Ba2Pd3 (R-3m)

This crystal was modelled from Ba2Au3 (R-3m) by replacing Au by Pd.

We optimised the atoms and lattice with plane-wave r2SCAN in VASP, keeping the symmetry. For comparison we relaxed it with PBEsol (VASP) and the machine-learned potential MACE-MPA-0.

Computing times, on virtual CPUs of a shared Intel Xeon server
Method | k-points | One run
r2SCAN (VASP) | 10×10×10 | not given
r2SCAN (GPAW) | 10×10×10 | 23 min on 8 CPUs
PBEsol (VASP) | 10×10×10 | not given
OFR2 (VASP) | 10×10×10 | not given
MACE-MPA-0 | n/a | under 1 s on 1 CPU
One run is the wall time to compute the 5-atom cell from scratch, at fixed geometry with those k-points, plus any analysis of its bands, orbitals and charges, which differs between methods.

The density of states is a broadened average over interpolated bands, and can be 20% or more from the value at the Fermi level itself.

The crystal is trigonal (R-3m). Its primitive cell in JSON:
{"lattice_angstrom": [[4.4916, 0.0, 0.0], [-2.2458, -3.8898, 0.0], [0.0, 2.5932, -8.267]], "species": ["Ba", "Ba", "Pd", "Pd", "Pd"], "fractional": [[0.5896, 0.1792, 0.7689], [0.4104, 0.8208, 0.2311], [0.0, 0.0, 0.0], [0.8333, 0.6667, 0.5], [0.1667, 0.3333, 0.5]]}

Property | Method and value
Formation energy (eV/atom) | r2SCAN gives −0.494, PBEsol gives −0.385, MACE-MPA-0 gives −0.438
Volume per atom (Å³) | r2SCAN gives 28.89, PBEsol gives 27.47, MACE-MPA-0 gives 30.22
Bulk modulus (GPa) | MACE-MPA-0 gives 37
Density of states at E_F (states/eV per atom) | r2SCAN gives 0.14, PBEsol gives 0.16

It has no band gap in r2SCAN.

At 0 K, MACE-MPA-0 finds no imaginary vibration in a supercell of 40 atoms.